Relaxed structures: Sn2Ge3C

In Sn2Ge3C, every Sn atom was replaced by Si or Pb. Each began in the structure of Sn2Ge3C, and the atoms and the lattice relaxed within its symmetry.

Sn2Ge3C (Cm), relaxed in PBEsol (GPAW):
{"group": "Cm", "cell": {"a": 13.067, "b": 3.934, "c": 5.635, "beta": 114.95}, "sites": [["C", "2a", 0.3254, 0.5, 0.5864], ["Ge", "2a", 0.0056, 0.5, 0.272], ["Ge", "2a", 0.1705, 0, 0.8977], ["Ge", "2a", 0.1888, 0.5, 0.6588], ["Sn", "2a", 0.3293, 0, 0.3825], ["Sn", "2a", 0.4804, 0.5, 0.9526]]}

Sn2Ge3C (Cm), relaxed in vdW-DF3-opt2 (Quantum ESPRESSO):
{"group": "Cm", "cell": {"a": 13.095, "b": 3.953, "c": 5.652, "beta": 114.93}, "sites": [["C", "2a", 0.3245, 0.5, 0.5873], ["Ge", "2a", 0.0062, 0.5, 0.2722], ["Ge", "2a", 0.1707, 0, 0.896], ["Ge", "2a", 0.1883, 0.5, 0.659], ["Sn", "2a", 0.3292, 0, 0.3809], ["Sn", "2a", 0.4812, 0.5, 0.9545]]}

Si2Ge3C (Cm), relaxed in r2SCAN (VASP):
{"group": "Cm", "cell": {"a": 12.194, "b": 3.629, "c": 5.214, "beta": 114.97}, "sites": [["C", "2a", 0.3378, 0.5, 0.091], ["Ge", "2a", 0.1697, 0, 0.4059], ["Ge", "2a", 0.1882, 0.5, 0.7199], ["Ge", "2a", 0.493, 0, 0.7449], ["Si", "2a", 0.3352, 0, 0.2772], ["Si", "2a", 0.4762, 0.5, 0.011]]}

Si2Ge3C (Cm), relaxed in vdW-DF3-opt2 (Quantum ESPRESSO):
{"group": "Cm", "cell": {"a": 12.212, "b": 3.634, "c": 5.223, "beta": 114.99}, "sites": [["C", "2a", 0.3373, 0.5, 0.0908], ["Ge", "2a", 0.1698, 0, 0.4069], ["Ge", "2a", 0.1882, 0.5, 0.7205], ["Ge", "2a", 0.4933, 0, 0.7443], ["Si", "2a", 0.3351, 0, 0.2762], ["Si", "2a", 0.4763, 0.5, 0.0113]]}

Pb2Ge3C (Cm), relaxed in PBEsol (GPAW):
{"group": "Cm", "cell": {"a": 13.412, "b": 4.015, "c": 5.834, "beta": 115.07}, "sites": [["C", "2a", 0.3218, 0.5, 0.5896], ["Ge", "2a", 0.0099, 0.5, 0.285], ["Ge", "2a", 0.1697, 0, 0.8851], ["Ge", "2a", 0.19, 0.5, 0.6593], ["Pb", "2a", 0.3267, 0, 0.3757], ["Pb", "2a", 0.4818, 0.5, 0.9554]]}

Pb2Ge3C (Cm), relaxed in vdW-DF3-opt2 (Quantum ESPRESSO):
{"group": "Cm", "cell": {"a": 13.47, "b": 4.033, "c": 5.871, "beta": 115.08}, "sites": [["C", "2a", 0.3203, 0.5, 0.5902], ["Ge", "2a", 0.0107, 0.5, 0.2863], ["Ge", "2a", 0.1701, 0, 0.8833], ["Ge", "2a", 0.1897, 0.5, 0.6594], ["Pb", "2a", 0.3267, 0, 0.3749], ["Pb", "2a", 0.4825, 0.5, 0.9559]]}

Pb2Ge3C (Cm), held on the lattice of Sn2Ge3C, relaxed in r2SCAN (VASP):
{"group": "Cm", "cell": {"a": 13.094, "b": 3.953, "c": 5.642, "beta": 114.94}, "sites": [["C", "2a", 0.3213, 0.5, 0.588], ["Ge", "2a", 0.0103, 0.5, 0.2853], ["Ge", "2a", 0.1694, 0, 0.8835], ["Ge", "2a", 0.1894, 0.5, 0.6608], ["Pb", "2a", 0.3267, 0, 0.3736], ["Pb", "2a", 0.4828, 0.5, 0.959]]}

Pb2Ge3C (Cm), held on the lattice of Sn2Ge3C, relaxed in PBEsol (GPAW):
{"group": "Cm", "cell": {"a": 13.067, "b": 3.934, "c": 5.635, "beta": 114.95}, "sites": [["C", "2a", 0.3224, 0.5, 0.5865], ["Ge", "2a", 0.0099, 0.5, 0.2856], ["Ge", "2a", 0.1691, 0, 0.8854], ["Ge", "2a", 0.19, 0.5, 0.661], ["Pb", "2a", 0.3266, 0, 0.3743], ["Pb", "2a", 0.482, 0.5, 0.9572]]}

Pb2Ge3C (Cm), held on the lattice of Sn2Ge3C, relaxed in vdW-DF3-opt2 (Quantum ESPRESSO):
{"group": "Cm", "cell": {"a": 13.094, "b": 3.953, "c": 5.652, "beta": 114.93}, "sites": [["C", "2a", 0.3209, 0.5, 0.587], ["Ge", "2a", 0.0106, 0.5, 0.2864], ["Ge", "2a", 0.1696, 0, 0.8835], ["Ge", "2a", 0.1895, 0.5, 0.6613], ["Pb", "2a", 0.3267, 0, 0.3736], ["Pb", "2a", 0.4827, 0.5, 0.9581]]}
